NbW2S5Se (Cm)

The starting structure is that of WS2 (R3m), with 1/3 of the W replaced by Nb and 1/6 of the S replaced by Se in one ordered arrangement.

How was it computed?
PBE+D3(BJ): plane-wave DFT (VASP), gave the structure

Computing times, on virtual CPUs of a shared server
Method | k-points | One run
PBE+D3(BJ) (VASP) | 10×10×10 | 3.7 min on 12 CPUs
One run is the wall time to compute the 9-atom cell from scratch, at fixed geometry with those k-points, plus any analysis of its bands, orbitals and charges, which differs between methods.

The density of states is a broadened average over interpolated bands, and can be 20% or more from the value at the Fermi level itself. The formation energy's elemental references include the S8 molecule.

What does the calculation predict?
Formation energy (eV/atom): PBE+D3(BJ) gives −0.962
Volume per atom (Å³): PBE+D3(BJ) gives 18.00
Density of states at E_F (states/eV per atom): PBE+D3(BJ) gives 0.34

It has no band gap in PBE+D3(BJ), and the states at the Fermi level are mainly W d and Nb d.

Where are the atoms?
{"space_group": "Cm (No. 8)", "abc_angstrom": [12.074, 3.233, 9.56], "angles": [90, 119.73, 90], "sites": [["S", "2a", 0.0013, 0, 0.2554], ["S", "2a", 0.8944, 0, 0.5307], ["S", "2a", 0.6616, 0, 0.5858], ["S", "2a", 0.5568, 0, 0.8529], ["S", "2a", 0.3231, 0, 0.9123], ["Se", "2a", 0.2401, 0, 0.1937], ["Nb", "2a", 0.996, 0, 0.9949], ["W", "2a", 0.6703, 0, 0.3402], ["W", "2a", 0.3311, 0, 0.6654]]}